Trigonal BaIrRhO6 from first principles

This crystal was modelled from BaIrRhO6 (P312) by rearranging the Rh and Ir atoms into a pattern of space group P-31c.

r2SCAN: meta-GGA DFT (VASP), gave the structure
PBEsol: plane-wave DFT (VASP), relaxed for itself
MACE-MPA-0: machine-learned potential, relaxed for itself
r2SCAN-L: meta-GGA DFT (VASP), at the r2SCAN geometry

Computing times, on virtual CPUs of a shared Intel Xeon server
Method | k-points | One run
r2SCAN (VASP) | 8×8×3 | not given
r2SCAN (GPAW) | 8×8×3 | 46 min on 8 CPUs
PBEsol (VASP) | 8×8×3 | not given
r2SCAN-L (VASP) | 8×8×3 | not given
HSE06 (VASP) | 4×4×2 | not given
MACE-MPA-0 | n/a | under 1 s on 1 CPU
PBEsol+DMFT (w2dynamics) | 8×8×4 | not given
One run is the wall time to compute the 18-atom cell from scratch, at fixed geometry with those k-points, plus any analysis of its bands, orbitals and charges, which differs between methods. DMFT's k-points and times are for primitive cells, which can have fewer atoms, and one run covers its bands and all the iterations of its loop.

r2SCAN-L is an orbital-free form of r2SCAN, which takes the density's Laplacian in place of the kinetic energy density. The density of states is a broadened average over interpolated bands, and can be 20% or more from the value at the Fermi level itself. The k-mesh alone can make changes of about 3% in the density of states, so its trend here is hardly resolved.

Property | r2SCAN | PBEsol | MACE-MPA-0 | r2SCAN-L
Formation energy (eV/atom) | −1.405 | −1.353 | −1.425 | n/a
Volume per atom (Å³) | 14.95 | 14.66 | 15.77 | n/a
Bulk modulus (GPa) | n/a | n/a | 82 | n/a
Density of states within 0.4 eV of E_F (states/eV per atom) | 0.55 | 0.64 | n/a | 0.61

It has no band gap in r2SCAN, and the states at the Fermi level are mainly O p, Ir d and Rh d. Dynamical mean-field theory (PBEsol+DMFT in w2dynamics; U = 4.5 eV and J = 0.67 eV on Rh d; a static U of 8 eV on O p) describes the paramagnet at 600 K. Such results depend on U and J, and some true Mott insulators stay metals. The paramagnet is a Fermi liquid. It has a mass enhancement of 1.0 and no large unscreened d moment.

At 0 K, MACE-MPA-0 finds no imaginary vibration in a supercell of 72 atoms.

The crystal is trigonal, P-31c (No. 163), with a = 5.290 Å, c = 11.106 Å. Its sites are O 12i (0.3964, 0.0029, 0.3474); Rh 2c (1/3, 2/3, 1/4); Ir 2d (2/3, 1/3, 1/4); Ba 2b (0, 0, 0).